Relaxed structures: ThPd2Si2

In ThPd2Si2, one Pd atom in 10 was replaced by Li, Ni or Pt. All runs used one cell of 25 atoms, in which the atoms and the lattice relaxed.

Li substituting for Pd in ThPd2Si2 (I4/mmm), 1 in 10, relaxed in r2SCAN:
{"group": "I-4", "cell": {"a": 9.389, "c": 10.1}, "sites": [["Li", "2c", 0, 0.5, 0.25], ["Pd", "2d", 0, 0.5, 0.75], ["Pd", "8g", 0.0987, 0.7947, 0.248], ["Pd", "8g", 0.0989, 0.801, 0.7506], ["Si", "4e", 0, 0, 0.1177], ["Si", "8g", 0.0994, 0.2986, 0.3863], ["Si", "8g", 0.1013, 0.2983, 0.621], ["Th", "2b", 0, 0, 0.5], ["Th", "8g", 0.0998, 0.301, 0.9988]]}

Li substituting for Pd in ThPd2Si2 (I4/mmm), 1 in 10, relaxed in PBEsol:
{"group": "I-4", "cell": {"a": 9.305, "c": 10.051}, "sites": [["Li", "2c", 0, 0.5, 0.25], ["Pd", "2d", 0, 0.5, 0.75], ["Pd", "8g", 0.0989, 0.7953, 0.248], ["Pd", "8g", 0.0994, 0.8012, 0.7505], ["Si", "4e", 0, 0, 0.1179], ["Si", "8g", 0.0991, 0.2992, 0.3856], ["Si", "8g", 0.1011, 0.2984, 0.6208], ["Th", "2b", 0, 0, 0.5], ["Th", "8g", 0.0999, 0.3009, 0.9988]]}

Ni substituting for Pd in ThPd2Si2 (I4/mmm), 1 in 10, relaxed in r2SCAN:
{"group": "I-4", "cell": {"a": 9.41, "c": 9.961}, "sites": [["Ni", "2c", 0, 0.5, 0.25], ["Pd", "2d", 0, 0.5, 0.75], ["Pd", "8g", 0.101, 0.8005, 0.2508], ["Pd", "8g", 0.1017, 0.8006, 0.749], ["Si", "4e", 0, 0, 0.1183], ["Si", "8g", 0.0961, 0.3082, 0.3768], ["Si", "8g", 0.099, 0.3009, 0.6161], ["Th", "2b", 0, 0, 0.5], ["Th", "8g", 0.0998, 0.3006, 0.0017]]}

Ni substituting for Pd in ThPd2Si2 (I4/mmm), 1 in 10, relaxed in PBEsol:
{"group": "I-4", "cell": {"a": 9.323, "c": 9.927}, "sites": [["Ni", "2c", 0, 0.5, 0.25], ["Pd", "2d", 0, 0.5, 0.75], ["Pd", "8g", 0.1012, 0.8008, 0.2507], ["Pd", "8g", 0.1017, 0.8005, 0.749], ["Si", "4e", 0, 0, 0.1184], ["Si", "8g", 0.0961, 0.308, 0.3769], ["Si", "8g", 0.0991, 0.3009, 0.6161], ["Th", "2b", 0, 0, 0.5], ["Th", "8g", 0.1, 0.3004, 0.0016]]}

Pt substituting for Pd in ThPd2Si2 (I4/mmm), 1 in 10, relaxed in r2SCAN:
{"group": "I-4", "cell": {"a": 9.436, "c": 10.018}, "sites": [["Pd", "2d", 0, 0.5, 0.75], ["Pd", "8g", 0.1, 0.8012, 0.2508], ["Pd", "8g", 0.101, 0.8003, 0.7497], ["Pt", "2c", 0, 0.5, 0.25], ["Si", "4e", 0, 0, 0.1181], ["Si", "8g", 0.0996, 0.3004, 0.6177], ["Si", "8g", 0.1002, 0.3008, 0.3811], ["Th", "2b", 0, 0, 0.5], ["Th", "8g", 0.0998, 0.2997, 0.0002]]}

Pt substituting for Pd in ThPd2Si2 (I4/mmm), 1 in 10, relaxed in PBEsol:
{"group": "I-4", "cell": {"a": 9.351, "c": 9.977}, "sites": [["Pd", "2d", 0, 0.5, 0.75], ["Pd", "8g", 0.0997, 0.8005, 0.2506], ["Pd", "8g", 0.1006, 0.8002, 0.7498], ["Pt", "2c", 0, 0.5, 0.25], ["Si", "4e", 0, 0, 0.1182], ["Si", "8g", 0.0998, 0.3002, 0.6182], ["Si", "8g", 0.1005, 0.3001, 0.3815], ["Th", "2b", 0, 0, 0.5], ["Th", "8g", 0.0998, 0.2999, 0.0002]]}
